Computed properties of NaPO2 (I41/amd)

This crystal was built from NaBiO2 (I41/amd; itself made from NaBiS2 by substitution) by replacing Bi by Sb, then replacing Sb by P.

How was it computed?
PBEsol: plane-wave DFT (GPAW), gave the structure
MACE-MPA-0: machine-learned potential, relaxed for itself

Computing times, on virtual CPUs of a shared server
Method | k-points | One run
PBEsol (GPAW) | 8×8×8 | 2.1 min on 2 CPUs
r2SCAN (VASP) | 8×8×8 | not given
MACE-MPA-0 | n/a | under 1 s on 1 CPU
One run is the wall time to compute the 8-atom cell from scratch, at fixed geometry with those k-points, plus any analysis of its bands, orbitals and charges, which differs between methods.

A machine-learned potential finds that this structure, once disturbed, distorts and gains at least 778 meV per atom. The formation energy's elemental references include orthorhombic P.

Where are the atoms?
The crystal is tetragonal (I41/amd). Its primitive cell in JSON:
{"lattice_angstrom": [[-2.2324, 2.2324, 4.3365], [2.2324, -2.2324, 4.3365], [2.2324, 2.2324, -4.3365]], "species": ["O", "O", "O", "O", "Na", "Na", "P", "P"], "fractional": [[0.4725, 0.9725, 0.5], [0.0275, 0.5275, 0.5], [0.7225, 0.7225, 0.0], [0.2775, 0.2775, 0.0], [0.0, 0.0, 0.0], [0.75, 0.25, 0.5], [0.25, 0.75, 0.5], [0.5, 0.5, 0.0]]}

Na has 6 O at 2.25 to 2.41 Å; P has 6 O at 1.93 to 2.25 Å.

What is known of its stability?
At 0 K, MACE-MPA-0 finds it unstable, with imaginary vibration at the zone centre (down to 567i cm⁻¹).

What does the calculation predict?
Property | PBEsol | MACE-MPA-0
Formation energy (eV/atom) | −1.019 | −0.972
Volume per atom (Å³) | 10.81 | 11.88

It has no band gap in PBEsol.